Relaxed structures: CoNiCu

In CoNiCu, every Co atom was replaced by Rh, Ir or Pt. Each began in the structure of CoNiCu, and the atoms and the lattice relaxed within its symmetry.

CoNiCu (P3m1), spin-polarized, relaxed in vdW-DF2 (SIESTA):
{"group": "P3m1", "cell": {"a": 2.557, "c": 6.372}, "sites": [["Co", "1a", 0, 0, 0.6735], ["Cu", "1c", "2/3", "1/3", 0.3327], ["Ni", "1b", "1/3", "2/3", 0.9938]]}

IrNiCu (P3m1), spin-polarized, relaxed in PBEsol (GPAW):
{"group": "P3m1", "cell": {"a": 2.618, "c": 6.189}, "sites": [["Cu", "1c", "2/3", "1/3", 0.3228], ["Ir", "1a", 0, 0, 0.674], ["Ni", "1b", "1/3", "2/3", 0.0032]]}

IrNiCu (P3m1), spin-polarized, relaxed in vdW-DF2 (SIESTA):
{"group": "P3m1", "cell": {"a": 2.725, "c": 6.427}, "sites": [["Cu", "1c", "2/3", "1/3", 0.3218], ["Ir", "1a", 0, 0, 0.6747], ["Ni", "1b", "1/3", "2/3", 0.0035]]}

PtNiCu (P3m1), spin-polarized, relaxed in PBE (VASP):
{"group": "P3m1", "cell": {"a": 2.677, "c": 6.342}, "sites": [["Cu", "1c", "2/3", "1/3", 0.3208], ["Ni", "1b", "1/3", "2/3", 0.0096], ["Pt", "1a", 0, 0, 0.6696]]}

PtNiCu (P3m1), spin-polarized, relaxed in vdW-DF2 (SIESTA):
{"group": "P3m1", "cell": {"a": 2.761, "c": 6.5}, "sites": [["Cu", "1c", "2/3", "1/3", 0.3184], ["Ni", "1b", "1/3", "2/3", 0.0115], ["Pt", "1a", 0, 0, 0.6701]]}

RhNiCu (P3m1), held on the lattice of CoNiCu, spin-polarized, relaxed in PBEsol (GPAW):
{"group": "P3m1", "cell": {"a": 2.468, "c": 6.114}, "sites": [["Cu", "1c", "2/3", "1/3", 0.3234], ["Ni", "1b", "1/3", "2/3", 0.0055], ["Rh", "1a", 0, 0, 0.6711]]}

RhNiCu (P3m1), held on the lattice of CoNiCu, spin-polarized, relaxed in PBE (VASP):
{"group": "P3m1", "cell": {"a": 2.503, "c": 6.21}, "sites": [["Cu", "1c", "2/3", "1/3", 0.3237], ["Ni", "1b", "1/3", "2/3", 0.0049], ["Rh", "1a", 0, 0, 0.6713]]}

RhNiCu (P3m1), held on the lattice of CoNiCu, spin-polarized, relaxed in vdW-DF2 (SIESTA):
{"group": "P3m1", "cell": {"a": 2.557, "c": 6.372}, "sites": [["Cu", "1c", "2/3", "1/3", 0.3221], ["Ni", "1b", "1/3", "2/3", 0.006], ["Rh", "1a", 0, 0, 0.672]]}
